Relaxed structures: Hf7ZrN8

In Hf7ZrN8, one N atom in 16 (site 3 of 4) was replaced by C, O or S. All runs used one cell of 32 atoms, in which the atoms and the lattice relaxed.

C substituting for N (site 3 of 4) in Hf7ZrN8 (P-1), 1 in 16, relaxed in r2SCAN:
32
Lattice="0.0012 -6.4201 0.0005 6.9985 -1.6063 0.0024 0.3713 -1.6057 8.3399" pbc="T T T"
Hf 6.986 -6.402 0.015
Hf 6.995 -3.231 0.016
N 2.206 -4.826 0.521
N 2.219 -1.597 0.524
Hf 4.448 -4.814 1.045
Hf 4.426 -1.607 1.04
N 6.635 -8.026 1.568
C 6.632 -4.816 1.566
Hf 1.847 -6.42 2.099
Hf 1.819 -3.211 2.092
N 4.043 -6.43 2.557
N 4.055 -3.201 2.558
Hf 6.24 -6.401 3.115
Hf 6.252 -3.231 3.116
N 1.44 -4.826 3.645
N 1.447 -1.595 3.647
Zr 3.691 -8.028 4.186
Zr 3.695 -4.814 4.177
N 5.946 -8.028 4.717
N 5.949 -4.816 4.719
Hf 1.133 -6.419 5.208
Hf 1.139 -3.214 5.2
N 3.306 -6.419 5.784
N 3.311 -3.213 5.793
Hf 5.511 -3.214 6.245
Hf 5.512 -6.419 6.256
N 0.737 -4.816 6.759
N 0.738 -1.605 6.762
Hf 2.952 -8.025 7.295
Hf 2.947 -4.818 7.3
N 5.151 -8.036 7.808
N 5.156 -4.806 7.812

C substituting for N (site 3 of 4) in Hf7ZrN8 (P-1), 1 in 16, relaxed in PBEsol:
32
Lattice="0.0019 -6.384 0 6.9588 -1.5981 0.0007 0.3675 -1.5961 8.2914" pbc="T T T"
Hf 6.95 -6.374 0.008
Hf 6.957 -3.207 0.009
N 2.193 -4.795 0.518
N 2.204 -1.591 0.52
Hf 4.414 -4.788 1.037
Hf 4.398 -1.597 1.034
N 6.596 -7.982 1.556
C 6.594 -4.79 1.555
Hf 1.835 -6.385 2.081
Hf 1.816 -3.193 2.077
N 4.024 -6.39 2.553
N 4.035 -3.187 2.555
Hf 6.211 -6.373 3.1
Hf 6.221 -3.206 3.101
N 1.441 -4.796 3.624
N 1.446 -1.59 3.627
Zr 3.671 -4.789 4.15
Zr 3.669 -7.981 4.155
N 5.898 -7.983 4.685
N 5.9 -4.789 4.682
Hf 1.119 -6.382 5.179
Hf 1.121 -3.195 5.173
N 3.29 -6.384 5.74
N 3.294 -3.194 5.745
Hf 5.486 -6.383 6.219
Hf 5.486 -3.196 6.212
N 0.733 -4.789 6.725
N 0.734 -1.595 6.723
Hf 2.932 -7.98 7.253
Hf 2.928 -4.789 7.257
N 5.122 -7.987 7.764
N 5.126 -4.783 7.767

O substituting for N (site 3 of 4) in Hf7ZrN8 (P-1), 1 in 16, relaxed in r2SCAN:
32
Lattice="0.0028 -6.4117 0 6.9908 -1.606 0.0014 0.3702 -1.6031 8.3304" pbc="T T T"
N 2.179 -4.797 0.529
N 2.18 -1.619 0.539
Hf 4.328 -4.813 1.019
Hf 4.411 -1.604 1.027
N 6.627 -8.02 1.572
O 6.627 -4.81 1.561
Hf 1.862 -6.41 2.099
Hf 1.947 -3.207 2.117
N 4.082 -6.404 2.542
N 4.085 -3.214 2.552
Hf 6.22 -6.473 3.171
Hf 6.207 -3.149 3.167
N 1.409 -4.796 3.628
N 1.398 -1.618 3.624
Zr 3.667 -1.599 4.148
Zr 3.675 -4.815 4.16
N 5.93 -8.018 4.712
N 5.935 -4.811 4.676
Hf 1.15 -6.413 5.213
Hf 1.13 -3.206 5.216
N 3.319 -6.422 5.793
N 3.303 -3.199 5.775
Hf 5.512 -6.411 6.226
Hf 5.504 -3.211 6.236
N 0.746 -1.6 6.743
N 0.731 -4.811 6.787
Hf 2.957 -8.022 7.316
Hf 2.949 -4.807 7.299
N 5.184 -8.001 7.809
N 5.169 -4.827 7.809
Hf 0.393 -6.479 8.29
Hf 0.38 -3.139 8.283

O substituting for N (site 3 of 4) in Hf7ZrN8 (P-1), 1 in 16, relaxed in PBEsol:
32
Lattice="0.004 -6.3769 0.0001 6.9516 -1.5986 0.002 0.3692 -1.5946 8.2796" pbc="T T T"
N 2.178 -4.777 0.525
N 2.179 -1.604 0.531
Hf 4.319 -4.787 1.016
Hf 4.393 -1.597 1.027
N 6.591 -7.977 1.558
O 6.591 -4.786 1.555
Hf 1.84 -6.376 2.082
Hf 1.919 -3.189 2.097
N 4.048 -6.372 2.541
N 4.051 -3.196 2.549
Hf 6.196 -6.433 3.147
Hf 6.184 -3.14 3.143
N 1.424 -4.773 3.612
N 1.41 -1.607 3.607
Zr 3.66 -4.788 4.138
Zr 3.648 -1.592 4.128
N 5.89 -4.786 4.648
N 5.884 -7.975 4.676
Hf 1.129 -6.378 5.179
Hf 1.113 -3.191 5.181
N 3.302 -6.385 5.742
N 3.286 -3.186 5.73
Hf 5.492 -6.379 6.196
Hf 5.482 -3.193 6.201
N 0.734 -4.784 6.743
N 0.745 -1.594 6.714
Hf 2.945 -7.977 7.263
Hf 2.931 -4.783 7.252
N 5.149 -7.964 7.762
N 5.134 -4.796 7.759
Hf 0.388 -6.432 8.244
Hf 0.377 -3.134 8.239

S substituting for N (site 3 of 4) in Hf7ZrN8 (P-1), 1 in 16, relaxed in r2SCAN:
32
Lattice="0.0036 -6.4673 0 7.0528 -1.6208 0.0035 0.3762 -1.617 8.4182" pbc="T T T"
N 2.179 -4.845 0.515
N 2.243 -1.625 0.539
Hf 4.288 -4.862 1.021
Hf 4.476 -1.617 1.044
N 6.679 -8.091 1.605
S 6.696 -4.851 1.569
Hf 1.855 -6.465 2.103
Hf 2.041 -3.238 2.175
N 4.079 -6.484 2.58
N 4.156 -3.223 2.583
Hf 6.241 -6.582 3.275
Hf 6.235 -3.128 3.286
N 1.438 -4.865 3.686
N 1.44 -1.605 3.668
Zr 3.728 -4.844 4.195
Zr 3.718 -1.627 4.214
N 5.997 -8.076 4.845
N 5.99 -4.863 4.774
Hf 1.155 -3.23 5.247
Hf 1.182 -6.471 5.275
N 3.354 -6.459 5.844
N 3.337 -3.247 5.854
Hf 5.555 -6.469 6.318
Hf 5.545 -3.237 6.301
N 0.758 -1.621 6.712
N 0.739 -4.844 6.817
Hf 2.963 -8.09 7.371
Hf 2.954 -4.847 7.38
N 5.196 -8.087 7.889
N 5.189 -4.853 7.879
Hf 0.423 -6.608 8.3
Hf 0.414 -3.09 8.299

S substituting for N (site 3 of 4) in Hf7ZrN8 (P-1), 1 in 16, relaxed in PBEsol:
32
Lattice="0.0038 -6.4325 -0.0008 7.0127 -1.6123 0.0011 0.3716 -1.6073 8.3584" pbc="T T T"
N 2.164 -4.829 0.507
N 2.225 -1.605 0.526
Hf 4.275 -4.833 1.011
Hf 4.445 -1.609 1.042
N 6.644 -8.046 1.574
S 6.654 -4.827 1.563
Hf 1.841 -6.432 2.092
Hf 2.016 -3.214 2.141
N 4.055 -6.444 2.572
N 4.124 -3.21 2.588
Hf 6.223 -6.543 3.245
Hf 6.221 -3.113 3.253
N 1.449 -1.602 3.646
N 1.451 -4.831 3.655
Zr 3.693 -8.04 4.185
Zr 3.707 -4.827 4.175
N 5.941 -4.833 4.729
N 5.937 -8.036 4.801
Hf 1.156 -6.432 5.229
Hf 1.132 -3.217 5.208
N 3.331 -6.427 5.793
N 3.315 -3.225 5.791
Hf 5.531 -6.432 6.276
Hf 5.516 -3.221 6.261
N 0.759 -1.612 6.69
N 0.739 -4.819 6.771
Hf 2.961 -8.047 7.31
Hf 2.939 -4.821 7.321
N 5.163 -8.046 7.831
N 5.157 -4.823 7.825
Hf 0.404 -6.549 8.241
Hf 0.401 -3.096 8.245
